Er2Fe3Sn5 (Ibam)

The starting structure is that of Dy2Ir3Ge5 (Ibam), with Dy replaced by Er, Ir replaced by Fe, and Ge replaced by Sn.

Method
VASP relaxed the atoms and the lattice in PBE, with PBE PAW potentials (Fe_pv, Sn_d, Er_3), a 520 eV cutoff, Gaussian smearing of 0.1 eV and 5×5×5 k-points along the computed cell's own vectors. The spins are collinear and spin–orbit coupling is left out, so no moment has an orbital part. An atom's moment is the part within a sphere round it, so the atoms' moments needn't add up to the cell's. In a test, such moments on V to Ni lay typically 0.2 to 0.4 μB from measured ordered moments. In a test, a search of spin orders like the one below ended with antiparallel spins for three in four known antiferromagnets, and with parallel ones for seven in eight ferromagnets.

Computing times, on virtual CPUs of a shared Intel Xeon server
Method | k-points | Work | Runs | Total CPU time
PBE (VASP) | 5×5×5 | 1 cell of 20 atoms, relaxed | 5 | 15 h
A total includes any relaxation, mostly from another method's geometry, and further runs for band edges, spin states, other properties or references, whose cells and meshes can differ.

The 4f electrons of Er are frozen in the core, as in Er³⁺, so no computed moment includes theirs. By Hund's rules the free ion has 9 μB, from spin and orbit together, and a crystal's field can lower that. The PBE formation energy is against the pure elements, each relaxed by the same method, and has no fitted corrections. In a test on known compounds, such values lay typically 0.05 eV per atom from measured enthalpies, and over 0.18 in one case of ten. It doesn't show whether the crystal is stable against other compounds.

Results
Property | Method and value
Net spin moment of the 20-atom cell, without the 4f electrons of Er | PBE gives 8.02 μB
Formation energy | PBE gives −0.180 eV/atom
Volume | PBE gives 20.54 Å³ per atom

In PBE the state given has parallel spins, and no gap or one of under 0.1 eV. Its spins started with sizes of 3 μB on Fe. The crystal was first relaxed from a start with parallel spins, and two other patterns of signs were then tried at that geometry. The first state is the one given. The nearest other had antiparallel spins that don't cancel, with a net moment of 0.10 μB for this cell, and lay 12 meV per atom of Fe above it. An order that wasn't tried may lie lower. The relaxation kept the symmetry of the atoms and their starting spins. Any distortions of under 0.02 Å were then averaged out.

Structure
The crystal is orthorhombic (Ibam). Its 20-atom cell in extended XYZ format, in Å:
20
Lattice="-5.0869 6.6329 3.0436 5.0869 -6.6329 3.0436 5.0869 6.6329 -3.0436" pbc="T T T"
Fe 0 0 4.565
Fe 0 0 1.522
Fe -0.787 4.641 3.044
Fe 5.874 1.992 0
Fe 0.787 4.641 0
Fe 4.3 1.992 3.044
Sn 0 6.633 1.522
Sn 5.087 0 1.522
Sn 0 2.734 4.565
Sn 5.087 3.899 1.522
Sn 5.087 3.899 -1.522
Sn 0 2.734 1.522
Sn -3.09 5.633 3.044
Sn 8.177 1 0
Sn 3.09 5.633 0
Sn 1.997 1 3.044
Er 2.293 8.744 0
Er 2.794 -2.111 3.044
Er 2.794 2.111 0
Er 2.293 4.522 3.044

Spin moments in μB, without the 4f electrons of Er, in the same order of atoms:
PBE: 2.14 2.14 1.27 1.27 1.27 1.27 −0.06 −0.06 −0.04 −0.04 −0.04 −0.04 −0.06 −0.06 −0.06 −0.06 −0.12 −0.12 −0.12 −0.12